Relaxed structures: La3FeAl2O9

In La3FeAl2O9, every Fe atom was replaced by Sc, Ti or Ru. Each began in the structure of La3FeAl2O9, and the atoms and the lattice relaxed within its symmetry.

La3FeAl2O9 (Cmmm), spin-polarized, relaxed in PBEsol (VASP):
{"group": "Cmmm", "cell": {"a": 5.346, "b": 16.042, "c": 3.754}, "sites": [["Al", "4i", 0, 0.3315, 0], ["Fe", "2a", 0, 0, 0], ["La", "2c", 0, 0.5, 0.5], ["La", "4j", 0, 0.1644, 0.5], ["O", "2d", 0, 0, 0.5], ["O", "4e", 0.25, 0.25, 0], ["O", "4j", 0, 0.3331, 0.5], ["O", "8p", 0.2483, 0.4159, 0]]}

La3TiAl2O9 (Cmmm), spin-polarized, relaxed in PBEsol (VASP):
{"group": "Cmmm", "cell": {"a": 5.396, "b": 16.191, "c": 3.833}, "sites": [["Al", "4i", 0, 0.3312, 0], ["La", "2c", 0, 0.5, 0.5], ["La", "4j", 0, 0.1691, 0.5], ["O", "2d", 0, 0, 0.5], ["O", "4e", 0.25, 0.25, 0], ["O", "4j", 0, 0.33, 0.5], ["O", "8p", 0.2417, 0.4136, 0], ["Ti", "2a", 0, 0, 0]]}
